Relaxed structures: LiRhSe2

In LiRhSe2, every Li atom was replaced by Na, K or Cs. Each began in the structure of LiRhSe2, and the atoms and the lattice relaxed within its symmetry.

NaRhSe2 (P-3m1), relaxed in PBEsol (VASP):
{"group": "P-3m1", "cell": {"a": 3.776, "c": 6.535}, "sites": [["Na", "1a", 0, 0, 0], ["Rh", "1b", 0, 0, 0.5], ["Se", "2d", "1/3", "2/3", 0.3139]]}

KRhSe2 (P-3m1), relaxed in PBEsol (VASP):
{"group": "P-3m1", "cell": {"a": 3.822, "c": 7.152}, "sites": [["K", "1a", 0, 0, 0], ["Rh", "1b", 0, 0, 0.5], ["Se", "2d", "1/3", "2/3", 0.3339]]}

CsRhSe2 (P-3m1), relaxed in PBEsol (VASP):
{"group": "P-3m1", "cell": {"a": 3.87, "c": 7.714}, "sites": [["Cs", "1a", 0, 0, 0], ["Rh", "1b", 0, 0, 0.5], ["Se", "2d", "1/3", "2/3", 0.3497]]}
